Relaxed structures: Sn2CTe6

Hydrostatic pressure was applied to Sn2CTe6. The atoms and the lattice relaxed at each pressure.

Sn2CTe6 (C222), at 1 GPa, relaxed in PBE:
{"group": "C222", "cell": {"a": 6.878, "b": 14.304, "c": 7.767}, "sites": [["C", "2b", 0, 0.5, 0], ["Sn", "4k", 0.25, 0.25, 0.3082], ["Te", "4h", 0, 0.1339, 0.5], ["Te", "8l", 0.2338, 0.4308, 0.1476]]}

Sn2CTe6 (C222), at 2 GPa, relaxed in PBE:
{"group": "C222", "cell": {"a": 6.617, "b": 14.288, "c": 7.735}, "sites": [["C", "2b", 0, 0.5, 0], ["Sn", "4k", 0.25, 0.25, 0.3078], ["Te", "4h", 0, 0.13, 0.5], ["Te", "8l", 0.2401, 0.4295, 0.1458]]}

Sn2CTe6 (C222), at 3 GPa, relaxed in PBE (doubtful: the k-mesh, or the interpolation on it, may be too coarse):
{"group": "C222", "cell": {"a": 6.297, "b": 14.365, "c": 7.758}, "sites": [["C", "2b", 0, 0.5, 0], ["Sn", "4k", 0.25, 0.25, 0.3083], ["Te", "4h", 0, 0.1254, 0.5], ["Te", "8l", 0.2461, 0.4275, 0.1441]]}
